Orthorhombic InGa5Sb3Bi3 from first principles

InGa5Sb3Bi3 was built from InGa5P3As3 (Pmm2; itself made from GaAs by substitution) by replacing P by Sb, then replacing As by Bi.

How was it computed?
VASP relaxed the cell in r2SCAN, with PBE PAW potentials (Ga_d, In_d, Sb, Bi_d), a 450 eV cutoff, Gaussian smearing of 0.1 eV. A copy was also relaxed with PBEsol (VASP) and the machine-learned potential PET-MAD-S 1.6.

Computing times, on virtual CPUs of a shared Intel Xeon server
Method | k-points | One run
r2SCAN (VASP) | 7×2×5 | not given
r2SCAN (GPAW) | 7×2×5 | 11 min on 8 CPUs
PBEsol (VASP) | 7×2×5 | not given
SCAN0 (VASP) | 4×1×3 | not given
HSE06 (VASP) | 4×1×3 | not given
PET-MAD-S 1.6 | n/a | under 1 s on 1 CPU
One run is the wall time to compute the 12-atom cell from scratch, at fixed geometry with those k-points, plus any analysis of its bands, orbitals and charges, which differs between methods.

Where are the atoms?
data_InGa5Sb3Bi3
_symmetry_space_group_name_H-M 'Pmm2'
_symmetry_Int_Tables_number 25
_cell_length_a 4.465
_cell_length_b 13.422
_cell_length_c 6.301
_cell_angle_alpha 90
_cell_angle_beta 90
_cell_angle_gamma 90
loop_
_atom_site_label
_atom_site_fract_x
_atom_site_fract_y
_atom_site_fract_z
Sb1 0 0.1715 0.2562
Sb2 0.5 0 0.7221
Ga1 0 0.3314 0.0076
Ga2 0.5 0.5 0.5073
Ga3 0.5 0.167 0.4933
Bi1 0.5 0.3313 0.7548
Bi2 0 0.5 0.2537
In1 0 0 0.9931

In has 4 Sb at 2.81 to 2.84 Å.

What does the calculation predict?
Property | r2SCAN | PBEsol | PET-MAD-S 1.6
Formation energy (eV/atom) | −0.120 | −0.017 | −0.126
Volume per atom (Å³) | 31.47 | 31.10 | 31.51
Bulk modulus (GPa) | n/a | n/a | 43

It has no band gap in r2SCAN.

What is known of its stability?
At 0 K, PET-MAD-S 1.6 finds no imaginary vibration in a supercell of 48 atoms.